Relaxed structures: Au2BrI

Hydrostatic pressure was applied to Au2BrI. The atoms and the lattice relaxed at each pressure.

Au2BrI (P-421m), relaxed in LDA (VASP):
{"group": "P-42_1m", "cell": {"a": 4.072, "c": 13.201}, "sites": [["Au", "4e", 0.2499, 0.7499, 0.2363], ["Br", "2c", 0, 0.5, 0.0834], ["I", "2c", 0, 0.5, 0.5992]]}

Au2BrI (P-421m), relaxed in HSE06+D3(BJ) (our DFT code):
{"group": "P-42_1m", "cell": {"a": 4.308, "c": 12.464}, "sites": [["Au", "4e", 0.2483, 0.7483, 0.2353], ["Br", "2c", 0, 0.5, 0.0796], ["I", "2c", 0, 0.5, 0.5979]]}

Au2BrI (P-421m), at 0.5 GPa, relaxed in r2SCAN+D3(BJ) (our DFT code):
{"group": "P-42_1m", "cell": {"a": 4.212, "c": 13.124}, "sites": [["Au", "4e", 0.2496, 0.2504, 0.7659], ["Br", "2c", 0, 0.5, 0.0824], ["I", "2c", 0, 0.5, 0.6021]]}

Au2BrI (P-421m), at 0.5 GPa, relaxed in rVV10 (our DFT code):
{"group": "P-42_1m", "cell": {"a": 4.281, "c": 13.004}, "sites": [["Au", "4e", 0.2495, 0.2505, 0.7661], ["Br", "2c", 0, 0.5, 0.0772], ["I", "2c", 0, 0.5, 0.5972]]}

Au2BrI (P-421m), at 0.5 GPa, relaxed in HSE06+D3(BJ) (our DFT code):
{"group": "P-42_1m", "cell": {"a": 4.267, "c": 12.408}, "sites": [["Au", "4e", 0.2489, 0.7489, 0.2349], ["Br", "2c", 0, 0.5, 0.0779], ["I", "2c", 0, 0.5, 0.5965]]}

Au2BrI (P-421m), at 0.5 GPa, relaxed in LDA (SIESTA):
{"group": "P-42_1m", "cell": {"a": 4.02, "c": 13.319}, "sites": [["Au", "4e", 0.2494, 0.2506, 0.7659], ["Br", "2c", 0, 0.5, 0.0787], ["I", "2c", 0, 0.5, 0.5965]]}

Au2BrI (P-421m), at 1 GPa, relaxed in r2SCAN+D3(BJ) (our DFT code):
{"group": "P-42_1m", "cell": {"a": 4.184, "c": 13.024}, "sites": [["Au", "4e", 0.2494, 0.2506, 0.7661], ["Br", "2c", 0, 0.5, 0.0806], ["I", "2c", 0, 0.5, 0.6005]]}

Au2BrI (P-421m), at 1 GPa, relaxed in rVV10 (our DFT code):
{"group": "P-42_1m", "cell": {"a": 4.254, "c": 12.929}, "sites": [["Au", "4e", 0.2494, 0.2506, 0.7663], ["Br", "2c", 0, 0.5, 0.0757], ["I", "2c", 0, 0.5, 0.5959]]}

Au2BrI (P-421m), at 1 GPa, relaxed in HSE06+D3(BJ) (our DFT code):
{"group": "P-42_1m", "cell": {"a": 4.234, "c": 12.356}, "sites": [["Au", "4e", 0.2493, 0.7493, 0.2346], ["Br", "2c", 0, 0.5, 0.0764], ["I", "2c", 0, 0.5, 0.5953]]}

Au2BrI (P-421m), at 1 GPa, relaxed in LDA (SIESTA):
{"group": "P-42_1m", "cell": {"a": 4.003, "c": 13.215}, "sites": [["Au", "4e", 0.2493, 0.2507, 0.7663], ["Br", "2c", 0, 0.5, 0.077], ["I", "2c", 0, 0.5, 0.5953]]}

Au2BrI (P-421m), at 2 GPa, relaxed in r2SCAN+D3(BJ) (our DFT code):
{"group": "P-42_1m", "cell": {"a": 4.14, "c": 12.871}, "sites": [["Au", "4e", 0.2492, 0.2508, 0.7663], ["Br", "2c", 0, 0.5, 0.0779], ["I", "2c", 0, 0.5, 0.598]]}

Au2BrI (P-421m), at 2 GPa, relaxed in rVV10 (our DFT code):
{"group": "P-42_1m", "cell": {"a": 4.209, "c": 12.81}, "sites": [["Au", "4e", 0.2493, 0.2507, 0.7666], ["Br", "2c", 0, 0.5, 0.0733], ["I", "2c", 0, 0.5, 0.5938]]}

Au2BrI (P-421m), at 2 GPa, relaxed in LDA (VASP):
{"group": "P-42_1m", "cell": {"a": 4.009, "c": 12.81}, "sites": [["Au", "4e", 0.2498, 0.2502, 0.765], ["Br", "2c", 0, 0.5, 0.0766], ["I", "2c", 0, 0.5, 0.5945]]}

Au2BrI (P-421m), at 2 GPa, relaxed in HSE06+D3(BJ) (our DFT code):
{"group": "P-42_1m", "cell": {"a": 4.182, "c": 12.267}, "sites": [["Au", "4e", 0.2497, 0.7497, 0.2342], ["Br", "2c", 0, 0.5, 0.0741], ["I", "2c", 0, 0.5, 0.5934]]}
